Relaxed structures: Fe2CoNi3

Films of Fe2CoNi3 with (010) faces were cut to different thicknesses. Each has the bulk's composition, and bare surfaces. Indices refer to the conventional cell of the ordered crystal (Cmmm). On the tetragonal axes of the simpler crystal in which Fe and Co aren't told apart, (010) is of the type {110}. The in-plane lattice was held at the bulk's, and all atoms relaxed.

The (010) surface of Fe2CoNi3 (Cmmm), 5.2 Å film, spin-polarized, relaxed in r2SCAN:
6
Lattice="3.5528 0 0 0 3.5011 0 0 0 16.4651" pbc="T T F"
Fe 0 0 6.516
Ni 1.776 1.751 6.558
Ni 1.776 0 8.233
Co 0 1.751 8.233
Fe 0 0 9.949
Ni 1.776 1.751 9.907

The (010) surface of Fe2CoNi3 (Cmmm), 5.2 Å film, spin-polarized, relaxed in PBEsol:
6
Lattice="3.5389 0 0 0 3.4643 0 0 0 16.4651" pbc="T T F"
Fe 0 0 6.528
Ni 1.769 1.732 6.558
Ni 1.769 0 8.233
Co 0 1.732 8.233
Fe 0 0 9.937
Ni 1.769 1.732 9.907

The (010) surface of Fe2CoNi3 (Cmmm), 5.2 Å film, spin-polarized, relaxed in r2SCAN+rVV10:
6
Lattice="3.5417 0 0 0 3.4886 0 0 0 16.4651" pbc="T T F"
Fe 0 0 6.514
Ni 1.771 1.744 6.558
Ni 1.771 0 8.233
Co 0 1.744 8.233
Ni 1.771 1.744 9.907
Fe 0 0 9.951

The (010) surface of Fe2CoNi3 (Cmmm), 10.4 Å film, spin-polarized, relaxed in r2SCAN:
12
Lattice="3.5528 0 0 0 3.5011 0 0 0 21.6889" pbc="T T F"
Fe 0 0 6.495
Ni 1.776 1.751 6.539
Ni 1.776 0 8.211
Co 0 1.751 8.198
Fe 0 0 9.921
Ni 1.776 1.751 9.957
Ni 1.776 0 11.732
Fe 0 1.751 11.768
Co 0 0 13.491
Ni 1.776 1.751 13.478
Ni 1.776 0 15.15
Fe 0 1.751 15.194

The (010) surface of Fe2CoNi3 (Cmmm), 10.4 Å film, spin-polarized, relaxed in PBEsol:
12
Lattice="3.5389 0 0 0 3.4643 0 0 0 21.6889" pbc="T T F"
Fe 0 0 6.534
Ni 1.769 1.732 6.568
Ni 1.769 0 8.237
Co 0 1.732 8.208
Fe 0 0 9.947
Ni 1.769 1.732 9.97
Ni 1.769 0 11.719
Fe 0 1.732 11.742
Co 0 0 13.481
Ni 1.769 1.732 13.452
Ni 1.769 0 15.121
Fe 0 1.732 15.154

The (010) surface of Fe2CoNi3 (Cmmm), 10.4 Å film, spin-polarized, relaxed in r2SCAN+rVV10:
12
Lattice="3.5417 0 0 0 3.4886 0 0 0 21.6889" pbc="T T F"
Fe 0 0 6.498
Ni 1.771 1.744 6.548
Ni 1.771 0 8.22
Co 0 1.744 8.207
Fe 0 0 9.925
Ni 1.771 1.744 9.96
Ni 1.771 0 11.729
Fe 0 1.744 11.764
Co 0 0 13.482
Ni 1.771 1.744 13.469
Ni 1.771 0 15.141
Fe 0 1.744 15.191

The (010) surface of Fe2CoNi3 (Cmmm), 15.7 Å film, spin-polarized, relaxed in r2SCAN:
18
Lattice="3.5528 0 0 0 3.5011 0 0 0 26.9128" pbc="T T F"
Fe 0 0 6.426
Ni 1.776 1.751 6.458
Ni 1.776 0 8.142
Co 0 1.751 8.131
Fe 0 0 9.86
Ni 1.776 1.751 9.901
Ni 1.776 0 11.689
Fe 0 1.751 11.736
Co 0 0 13.456
Ni 1.776 1.751 13.456
Ni 1.776 0 15.224
Fe 0 1.751 15.177
Ni 1.776 1.751 17.011
Fe 0 0 17.053
Ni 1.776 0 18.771
Co 0 1.751 18.782
Fe 0 0 20.486
Ni 1.776 1.751 20.455

The (010) surface of Fe2CoNi3 (Cmmm), 15.7 Å film, spin-polarized, relaxed in PBEsol:
18
Lattice="3.5389 0 0 0 3.4643 0 0 0 26.9128" pbc="T T F"
Fe 0 0 6.538
Ni 1.769 1.732 6.574
Ni 1.769 0 8.241
Co 0 1.732 8.212
Fe 0 0 9.947
Ni 1.769 1.732 9.973
Ni 1.769 0 11.725
Fe 0 1.732 11.745
Co 0 0 13.456
Ni 1.769 1.732 13.456
Ni 1.769 0 15.188
Fe 0 1.732 15.168
Ni 1.769 1.732 16.94
Fe 0 0 16.966
Ni 1.769 0 18.671
Co 0 1.732 18.7
Ni 1.769 1.732 20.339
Fe 0 0 20.375

The (010) surface of Fe2CoNi3 (Cmmm), 15.7 Å film, spin-polarized, relaxed in r2SCAN+rVV10:
18
Lattice="3.5417 0 0 0 3.4886 0 0 0 26.9128" pbc="T T F"
Fe 0 0 6.44
Ni 1.771 1.744 6.476
Co 0 1.744 8.15
Ni 1.771 0 8.161
Fe 0 0 9.873
Ni 1.771 1.744 9.914
Ni 1.771 0 11.696
Fe 0 1.744 11.741
Co 0 0 13.456
Ni 1.771 1.744 13.456
Ni 1.771 0 15.217
Fe 0 1.744 15.172
Fe 0 0 17.039
Ni 1.771 1.744 16.999
Ni 1.771 0 18.752
Co 0 1.744 18.763
Ni 1.771 1.744 20.437
Fe 0 0 20.473

The (010) surface of Fe2CoNi3 (Cmmm), 20.9 Å film, spin-polarized, relaxed in r2SCAN:
24
Lattice="3.5528 0 0 0 3.5011 0 0 0 32.1367" pbc="T T F"
Fe 0 0 6.389
Ni 1.776 1.751 6.425
Ni 1.776 0 8.106
Co 0 1.751 8.094
Fe 0 0 9.819
Ni 1.776 1.751 9.861
Ni 1.776 0 11.647
Fe 0 1.751 11.691
Co 0 0 13.41
Ni 1.776 1.751 13.411
Fe 0 1.751 15.128
Ni 1.776 0 15.176
Fe 0 0 17.009
Ni 1.776 1.751 16.96
Ni 1.776 0 18.726
Co 0 1.751 18.727
Fe 0 0 20.446
Ni 1.776 1.751 20.49
Ni 1.776 0 22.276
Fe 0 1.751 22.318
Co 0 0 24.043
Ni 1.776 1.751 24.031
Ni 1.776 0 25.712
Fe 0 1.751 25.747

The (010) surface of Fe2CoNi3 (Cmmm), 20.9 Å film, spin-polarized, relaxed in PBEsol:
24
Lattice="3.5389 0 0 0 3.4643 0 0 0 32.1367" pbc="T T F"
Fe 0 0 6.529
Ni 1.769 1.732 6.564
Ni 1.769 0 8.234
Co 0 1.732 8.205
Fe 0 0 9.941
Ni 1.769 1.732 9.966
Ni 1.769 0 11.72
Fe 0 1.732 11.739
Co 0 0 13.454
Ni 1.769 1.732 13.455
Ni 1.769 0 15.188
Fe 0 1.732 15.165
Ni 1.769 1.732 16.949
Fe 0 0 16.972
Ni 1.769 0 18.682
Co 0 1.732 18.682
Fe 0 0 20.397
Ni 1.769 1.732 20.417
Ni 1.769 0 22.17
Fe 0 1.732 22.195
Co 0 0 23.932
Ni 1.769 1.732 23.903
Ni 1.769 0 25.573
Fe 0 1.732 25.608

The (010) surface of Fe2CoNi3 (Cmmm), 20.9 Å film, spin-polarized, relaxed in r2SCAN+rVV10:
24
Lattice="3.5417 0 0 0 3.4886 0 0 0 32.1367" pbc="T T F"
Fe 0 0 6.415
Ni 1.771 1.744 6.456
Ni 1.771 0 8.136
Co 0 1.744 8.125
Fe 0 0 9.844
Ni 1.771 1.744 9.885
Ni 1.771 0 11.665
Fe 0 1.744 11.706
Co 0 0 13.421
Ni 1.771 1.744 13.421
Fe 0 1.744 15.133
Ni 1.771 0 15.179
Fe 0 0 17.004
Ni 1.771 1.744 16.957
Ni 1.771 0 18.715
Co 0 1.744 18.716
Fe 0 0 20.43
Ni 1.771 1.744 20.472
Ni 1.771 0 22.251
Fe 0 1.744 22.292
Co 0 0 24.012
Ni 1.771 1.744 24.001
Ni 1.771 0 25.681
Fe 0 1.744 25.722
